Relaxed structures: Lu2ScAlO6

Hydrostatic pressure was applied to Lu2ScAlO6. The atoms and the lattice relaxed at each pressure.

Lu2ScAlO6 (I4/m), at 3 GPa, relaxed in r2SCAN (VASP):
{"group": "I4/m", "cell": {"a": 5.336, "c": 7.584}, "sites": [["Al", "2b", 0, 0, 0.5], ["Lu", "4d", 0, 0.5, 0.25], ["O", "4e", 0, 0, 0.2615], ["O", "8h", 0.1614, 0.6843, 0.5], ["Sc", "2a", 0, 0, 0]]}

Lu2ScAlO6 (I4/m), at 3 GPa, relaxed in PBEsol (VASP):
{"group": "I4/m", "cell": {"a": 5.318, "c": 7.564}, "sites": [["Al", "2b", 0, 0, 0.5], ["Lu", "4d", 0, 0.5, 0.25], ["O", "4e", 0, 0, 0.2609], ["O", "8h", 0.1611, 0.6826, 0.5], ["Sc", "2a", 0, 0, 0]]}

Lu2ScAlO6 (I4/m), at 6 GPa, relaxed in r2SCAN (VASP):
{"group": "I4/m", "cell": {"a": 5.304, "c": 7.566}, "sites": [["Al", "2b", 0, 0, 0.5], ["Lu", "4d", 0, 0.5, 0.25], ["O", "4e", 0, 0, 0.2614], ["O", "8h", 0.1614, 0.6844, 0.5], ["Sc", "2a", 0, 0, 0]]}

Lu2ScAlO6 (I4/m), at 6 GPa, relaxed in PBEsol (VASP):
{"group": "I4/m", "cell": {"a": 5.286, "c": 7.546}, "sites": [["Al", "2b", 0, 0, 0.5], ["Lu", "4d", 0, 0.5, 0.25], ["O", "4e", 0, 0, 0.2609], ["O", "8h", 0.161, 0.6828, 0.5], ["Sc", "2a", 0, 0, 0]]}

Lu2ScAlO6 (I4/m), at 9 GPa, relaxed in r2SCAN (VASP):
{"group": "I4/m", "cell": {"a": 5.275, "c": 7.547}, "sites": [["Al", "2b", 0, 0, 0.5], ["Lu", "4d", 0, 0.5, 0.25], ["O", "4e", 0, 0, 0.2614], ["O", "8h", 0.1613, 0.6846, 0.5], ["Sc", "2a", 0, 0, 0]]}

Lu2ScAlO6 (I4/m), at 9 GPa, relaxed in PBEsol (VASP):
{"group": "I4/m", "cell": {"a": 5.256, "c": 7.528}, "sites": [["Al", "2b", 0, 0, 0.5], ["Lu", "4d", 0, 0.5, 0.25], ["O", "4e", 0, 0, 0.2608], ["O", "8h", 0.161, 0.683, 0.5], ["Sc", "2a", 0, 0, 0]]}
